Li3AgCl3Br (I4mm)

The starting structure is that of LiCl (Fm-3m), with 1/4 of the Li replaced by Ag and 1/4 of the Cl replaced by Br in one ordered arrangement.

PBE: plane-wave DFT (our DFT code), gave the structure
HSE06@PBE: hybrid DFT (GPAW), at the PBE geometry

Computing times, on virtual CPUs of a shared Intel Xeon (Granite Rapids) server
Method | k-points | One run
PBE (our DFT code) | 7×7×7 | 49 s on 1 CPU
HSE06@PBE (GPAW) | 4×4×4 | not given
One run is the wall time to compute the 8-atom cell from scratch, at fixed geometry with those k-points, plus any analysis of its bands, orbitals and charges, which differs between methods.

The formation energy's elemental references include the Br2 molecule.

The crystal is tetragonal (I4mm). Its primitive cell in fractional coordinates:
a, b, c = 7.125, 7.125, 7.125 Å; α, β, γ = 137.45°, 137.45°, 61.75°
Li 0.9928 0.9928 0
Li 0.2763 0.7763 0.5
Li 0.7763 0.2763 0.5
Cl 0.4725 0.9725 0.5
Cl 0.7563 0.7563 0
Cl 0.9725 0.4725 0.5
Br 0.2135 0.2135 0
Ag 0.5397 0.5397 0

Ag has 5 Cl at 2.65 to 2.71 Å.

Property | Method and value
Band gap (eV) | PBE gives 2.35, HSE06@PBE gives 3.80
Formation energy (eV/atom) | PBE gives −1.431
Volume per atom (Å³) | PBE gives 20.44
Bulk modulus (GPa) | PBE gives 26
Harmonic-mean electron mass (m_e) | PBE gives 0.396
Harmonic-mean hole mass (m_e) | PBE gives 1.37
Shear modulus (GPa) | PBE gives 10
Highest TO phonon at Γ (cm⁻¹) | PBE gives 288

In PBE the gap is indirect; the valence edge is mainly Cl p and Ag d. r2SCAN in our DFT code has no result, as it relaxes the parent to another structure. The machine-learned potential PET-MAD-S 1.6 has no result, as it relaxes the parent to another structure.

At 0 K, PBE finds no imaginary vibration at the zone centre.